Cubic BeCu3Te4 from first principles

This crystal was built from BeS (F-43m) by replacing 75% of the Be by Cu in an ordered pattern, then replacing S by Te.

Structure relaxed by r2SCAN in our DFT code. Relaxed separately: the hybrid HSE06 (our DFT code), PBEsol (our DFT code) and the hybrid HSE03+SOC (our DFT code).

Computing times, on virtual CPUs of a shared AMD EPYC server
Method | k-points | One run
r2SCAN (our DFT code) | 6×6×6 | 64 s on 1 CPU
r2SCAN (VASP) | 6×6×6 | not given
PBEsol (our DFT code) | 6×6×6 | 39 s on 1 CPU
r2SCAN+D3(BJ) (VASP) | 6×6×6 | not given
HSE06 (our DFT code) | 5×5×5 | 63 s on 4 CPUs
HSE03+SOC (our DFT code) | 5×5×5 | 2.1 min on 16 CPUs
One run is the wall time to compute the 8-atom cell from scratch, at fixed geometry with those k-points, plus any analysis of its bands, orbitals and charges, which differs between methods.

r2SCAN: This metal's shear constants change too much with the k-mesh or smearing to give. HSE06 tends to make a metal's bands too wide and its moments too large, so a GGA is often nearer to measurement. HSE03+SOC tends to make a metal's bands too wide and its moments too large, so a GGA is often nearer to measurement. HSE03 is the screened hybrid HSE with about the range that was first printed for it, which is shorter than HSE06's. The density of states is a broadened average over interpolated bands, and can be 20% or more from the value at the Fermi level itself.

The crystal is cubic (P-43m). Its primitive cell in fractional coordinates:
a, b, c = 5.793, 5.793, 5.793 Å; α, β, γ = 90°, 90°, 90°
Cu 0 0 0
Cu 0 0.5 0.5
Cu 0.5 0 0.5
Be 0.5 0.5 0
Te 0.2592 0.2592 0.2408
Te 0.2592 0.7408 0.7592
Te 0.7408 0.2592 0.7592
Te 0.7408 0.7408 0.2408

At 0 K, PBEsol finds no imaginary vibration at the zone centre.

Formation energy (eV/atom): r2SCAN gives −0.144, HSE06 gives −0.146, PBEsol gives −0.060
Volume per atom (Å³): r2SCAN gives 24.30, HSE06 gives 24.38, PBEsol gives 23.61, HSE03+SOC gives 24.53
Bulk modulus (GPa): r2SCAN gives 61, HSE06 gives 57, PBEsol gives 64, HSE03+SOC gives 56
Density of states at E_F (states/eV per atom): r2SCAN gives 0.58, HSE06 gives 0.42, PBEsol gives 0.58, HSE03+SOC gives 0.44
Shear modulus (GPa): HSE06 gives 12, HSE03+SOC gives 13
Debye temperature from elasticity (K): HSE06 gives 163, HSE03+SOC gives 171

It has no band gap in r2SCAN, and the states at the Fermi level are mainly Te p and Cu d. It has none in HSE06 or HSE03+SOC either. The machine-learned potential SevenNet-0 disagrees on the Debye temperature from elasticity, giving 87 K.